Relaxed structures: Mg14ZnSi

One point defect at a time was put into Mg14ZnSi: Mg vacancy (next to 10 Mg and 2 Zn); Mg vacancy (next to 10 Mg and 2 Si); Mg vacancy (next to 10 Mg, 1 Si and 1 Zn). The perfect cell has 32 atoms. Its lattice was held, and the atoms relaxed.

Mg14ZnSi (P-6m2), relaxed in r2SCAN:
{"group": "P-6m2", "cell": {"a": 6.222, "c": 10.057}, "sites": [["Mg", "2g", 0, 0, 0.2493], ["Mg", "3j", 0.1666, 0.3333, 0], ["Mg", "3k", 0.1657, 0.3314, 0.5], ["Mg", "6n", 0.5032, 0.0064, 0.2512], ["Si", "1f", "2/3", "1/3", 0.5], ["Zn", "1e", "2/3", "1/3", 0]]}

Mg14ZnSi (P-6m2), relaxed in PBEsol:
{"group": "P-6m2", "cell": {"a": 6.217, "c": 10.034}, "sites": [["Mg", "2i", "2/3", "1/3", 0.2496], ["Mg", "3j", 0.5, 0, 0], ["Mg", "3k", 0.5009, 0.0018, 0.5], ["Mg", "6n", 0.1631, 0.3262, 0.2513], ["Si", "1b", 0, 0, 0.5], ["Zn", "1a", 0, 0, 0]]}

A neutral Mg vacancy (next to 10 Mg and 2 Zn) in Mg14ZnSi (P-6m2), 32-atom cell, relaxed in r2SCAN:
{"group": "Amm2", "cell": {"a": 20.114, "b": 6.222, "c": 10.777}, "sites": [["Mg", "2b", 0.5, 0, 0.8367], ["Mg", "4c", 0.1234, 0, 0.9988], ["Mg", "4c", 0.1269, 0, 0.4931], ["Mg", "4c", 0.2457, 0, 0.8361], ["Mg", "4c", 0.3731, 0, 0.501], ["Mg", "4c", 0.374, 0, 0.0032], ["Mg", "4d", 0, 0.2484, 0.5628], ["Mg", "4e", 0.5, 0.2499, 0.087], ["Mg", "8f", 0.1167, 0.2492, 0.7506], ["Mg", "8f", 0.2479, 0.2468, 0.0876], ["Mg", "8f", 0.3729, 0.246, 0.2551], ["Si", "4c", 0.2471, 0, 0.3338], ["Zn", "2a", 0, 0, 0.3225], ["Zn", "2b", 0.5, 0, 0.3362]]}

A neutral Mg vacancy (next to 10 Mg and 2 Zn) in Mg14ZnSi (P-6m2), 32-atom cell, relaxed in PBEsol:
{"group": "Amm2", "cell": {"a": 20.068, "b": 6.217, "c": 10.768}, "sites": [["Mg", "2b", 0.5, 0, 0.1635], ["Mg", "4c", 0.1235, 0, 0.0009], ["Mg", "4c", 0.1274, 0, 0.507], ["Mg", "4c", 0.2455, 0, 0.1636], ["Mg", "4c", 0.3726, 0, 0.4996], ["Mg", "4c", 0.3737, 0, 0.9969], ["Mg", "4d", 0, 0.2484, 0.439], ["Mg", "4e", 0.5, 0.25, 0.4134], ["Mg", "8f", 0.116, 0.249, 0.2489], ["Mg", "8f", 0.2478, 0.2466, 0.9117], ["Mg", "8f", 0.3728, 0.2456, 0.7448], ["Si", "4c", 0.2469, 0, 0.666], ["Zn", "2a", 0, 0, 0.6775], ["Zn", "2b", 0.5, 0, 0.6641]]}

A neutral Mg vacancy (next to 10 Mg and 2 Si) in Mg14ZnSi (P-6m2), 32-atom cell, relaxed in r2SCAN:
{"group": "Amm2", "cell": {"a": 20.114, "b": 6.222, "c": 10.777}, "sites": [["Mg", "2a", 0, 0, 0.8401], ["Mg", "4c", 0.1254, 0, 0.5027], ["Mg", "4c", 0.1268, 0, 0.0046], ["Mg", "4c", 0.2561, 0, 0.8358], ["Mg", "4c", 0.3729, 0, 0.4937], ["Mg", "4c", 0.3749, 0, 0.0011], ["Mg", "4d", 0, 0.2476, 0.0889], ["Mg", "4e", 0.5, 0.2482, 0.0427], ["Mg", "8f", 0.1264, 0.2462, 0.2572], ["Mg", "8f", 0.2523, 0.2479, 0.0901], ["Mg", "8f", 0.3905, 0.2461, 0.7505], ["Si", "2a", 0, 0, 0.338], ["Si", "2b", 0.5, 0, 0.32], ["Zn", "4c", 0.2528, 0, 0.3353]]}

A neutral Mg vacancy (next to 10 Mg and 2 Si) in Mg14ZnSi (P-6m2), 32-atom cell, relaxed in PBEsol:
{"group": "Amm2", "cell": {"a": 20.068, "b": 6.217, "c": 10.768}, "sites": [["Mg", "2a", 0, 0, 0.1598], ["Mg", "4c", 0.1252, 0, 0.4976], ["Mg", "4c", 0.1267, 0, 0.9953], ["Mg", "4c", 0.2562, 0, 0.1641], ["Mg", "4c", 0.3727, 0, 0.5072], ["Mg", "4c", 0.3751, 0, 0.9987], ["Mg", "4d", 0, 0.2475, 0.911], ["Mg", "4e", 0.5, 0.2479, 0.9585], ["Mg", "8f", 0.1262, 0.2458, 0.7425], ["Mg", "8f", 0.2524, 0.2479, 0.9093], ["Mg", "8f", 0.3914, 0.2451, 0.2496], ["Si", "2a", 0, 0, 0.6619], ["Si", "2b", 0.5, 0, 0.6793], ["Zn", "4c", 0.2528, 0, 0.6647]]}

A neutral Mg vacancy (next to 10 Mg, 1 Si and 1 Zn) in Mg14ZnSi (P-6m2), 32-atom cell, relaxed in r2SCAN:
31
Lattice="3.1112 -5.3887 0 3.1112 5.3887 0 0 0 20.1142" pbc="T T T"
Mg 4.679 0.891 0.03
Mg 1.558 0.937 0.103
Mg 3.079 3.571 0.103
Mg 0.095 -0.055 2.521
Mg 1.764 -2.737 2.564
Mg 3.252 -0.16 2.564
Mg 1.53 0.956 4.928
Mg 3.048 3.586 4.928
Mg 4.671 0.896 5.024
Si 3.109 -1.795 5.104
Mg 1.559 -2.664 7.483
Mg 4.628 -2.672 7.478
Mg 3.087 -0.018 7.483
Mg 6.212 0.006 7.499
Zn 3.095 -1.787 10.044
Mg 1.537 0.91 10.027
Mg 4.651 0.907 10.026
Mg 3.092 3.603 10.027
Mg 1.564 -2.668 12.573
Mg 4.623 -2.669 12.576
Mg 3.093 -0.02 12.573
Mg 6.207 0.009 12.558
Si 3.101 -1.79 15.113
Mg 1.529 0.904 15.101
Mg 4.663 0.9 15.093
Mg 3.093 3.613 15.101
Mg 1.572 -2.672 17.608
Mg 4.634 -2.675 17.637
Mg 0.001 -0.001 17.643
Mg 3.1 -0.025 17.608
Zn 3.096 -1.788 20.062

A neutral Mg vacancy (next to 10 Mg, 1 Si and 1 Zn) in Mg14ZnSi (P-6m2), 32-atom cell, relaxed in PBEsol:
31
Lattice="3.1085 -5.384 0 3.1085 5.384 0 0 0 20.0679" pbc="T T T"
Mg 4.673 0.891 0.029
Mg 1.555 0.942 0.11
Mg 3.07 3.566 0.11
Mg 0.101 -0.058 2.516
Mg 1.782 -2.738 2.558
Mg 3.262 -0.175 2.558
Mg 1.528 0.961 4.908
Mg 3.041 3.58 4.908
Mg 4.666 0.895 5.013
Si 3.1 -1.79 5.096
Mg 1.559 -2.661 7.465
Mg 4.621 -2.668 7.459
Mg 3.084 -0.019 7.465
Mg 6.207 0.006 7.474
Zn 3.093 -1.786 10.022
Mg 1.535 0.908 10.004
Mg 4.648 0.906 10.004
Mg 3.09 3.6 10.004
Mg 1.567 -2.664 12.548
Mg 4.615 -2.665 12.549
Mg 3.09 -0.025 12.548
Mg 6.201 0.009 12.532
Si 3.097 -1.788 15.082
Mg 1.526 0.904 15.066
Mg 4.659 0.9 15.06
Mg 3.089 3.61 15.066
Mg 3.108 -5.383 17.603
Mg 1.571 -2.668 17.565
Mg 4.625 -2.67 17.593
Mg 3.096 -0.027 17.565
Zn 3.088 -1.783 20.014
